Crystal record: GaAuPdSn (P3m1)

This crystal was modelled from InAuPdSn (P3m1; itself made from PdAuSn2 by substitution) by replacing In by Ga.

PBEsol: plane-wave DFT (our DFT code), gave the structure
SevenNet-l3i5: machine-learned potential, relaxed for itself

Computing times, on virtual CPUs of a shared Intel Xeon (Granite Rapids) server
Method | k-points | One run
PBEsol (our DFT code) | 11×11×8 | 1.9 min on 1 CPU
SevenNet-l3i5 | n/a | under 1 s on 1 CPU
One run is the wall time to compute the 4-atom cell from scratch, at fixed geometry with those k-points, plus any analysis of its bands, orbitals and charges, which differs between methods.

The plasma energy is the unscreened one, from the bands' slopes on the Fermi surface, which was sampled on a fine grid of its own, and not on the k-mesh. It is not the plasmon's energy, which is shifted by transitions between bands. Among metals that have been measured, Drude fits to optical data mostly come within 10% of such values for simple and noble metals. They are up to about 40% lower for transition metals and their compounds, and lower still for strongly correlated ones. The mean over directions is a root mean square. Spin-orbit coupling can matter with Au: in tests on metals with 5d elements, it lowered the plasma energy by 5% typically and 17% at most. The product ρλ of resistivity and mean free path follows from the Fermi surface alone, which was sampled on a fine grid of its own, and not on the k-mesh. It assumes one mean free path λ for all electrons, and gives neither ρ nor λ by itself. The smaller it is, the less resistivity a thin film's or wire's surfaces add. As a guide to real films it is rough: among metals that have been measured, fits to resistivity against thickness match it for some, and are larger for most, at times tenfold. The mean over directions is a harmonic one. Spin-orbit coupling can matter with Au: in tests on W and Pt, it raised ρλ by 10 to 25%.

data_GaAuPdSn
_symmetry_space_group_name_H-M 'P3m1'
_symmetry_Int_Tables_number 156
_cell_length_a 3.947
_cell_length_b 3.947
_cell_length_c 5.693
_cell_angle_alpha 90
_cell_angle_beta 90
_cell_angle_gamma 120
loop_
_atom_site_label
_atom_site_fract_x
_atom_site_fract_y
_atom_site_fract_z
Pd1 0 0 0.0109
Ga1 0.3333 0.6667 0.2357
Sn1 0.6667 0.3333 0.7647
Au1 0 0 0.4887

Property | Method and value
Formation energy (eV/atom) | PBEsol gives −0.352, SevenNet-l3i5 gives −0.346
Volume per atom (Å³) | PBEsol gives 19.20, SevenNet-l3i5 gives 20.36
Drude plasma energy (mean over directions), in eV | PBEsol gives 7.19
Resistivity times mean free path, ρλ (mean over directions), in 10⁻¹⁶ Ω m² | PBEsol gives 9.69

It has no band gap in PBEsol. Local-orbital PBE in the program SIESTA has no result, as it relaxes the crystal to another structure.

At 0 K, PBEsol finds an imaginary vibration in a supercell of 72 atoms, which may only come from too few k-points, though PBEsol in the program VASP finds no imaginary vibration at the zone centre.